Relaxed structures: YSc3InN5

In YSc3InN5, a fraction x of the In atoms was replaced by Al. Every composition used one cell of 20 atoms with 2 of these sites, and the atoms and the lattice relaxed.

YSc3AlN5 (Cm), relaxed in LDA (VASP):
{"group": "Cm", "cell": {"a": 10.392, "b": 3.131, "c": 7.744, "beta": 118.32}, "sites": [["Al", "2a", 0.0869, 0.5, 0.3819], ["N", "2a", 0.0126, 0, 0.4862], ["N", "2a", 0.1061, 0.5, 0.9102], ["N", "2a", 0.1891, 0, 0.2975], ["N", "2a", 0.3035, 0.5, 0.7163], ["N", "2a", 0.4028, 0, 0.1094], ["Sc", "2a", 0.0002, 0, 0.0052], ["Sc", "2a", 0.2044, 0, 0.8038], ["Sc", "2a", 0.2953, 0.5, 0.195], ["Y", "2a", 0.3995, 0, 0.5946]]}
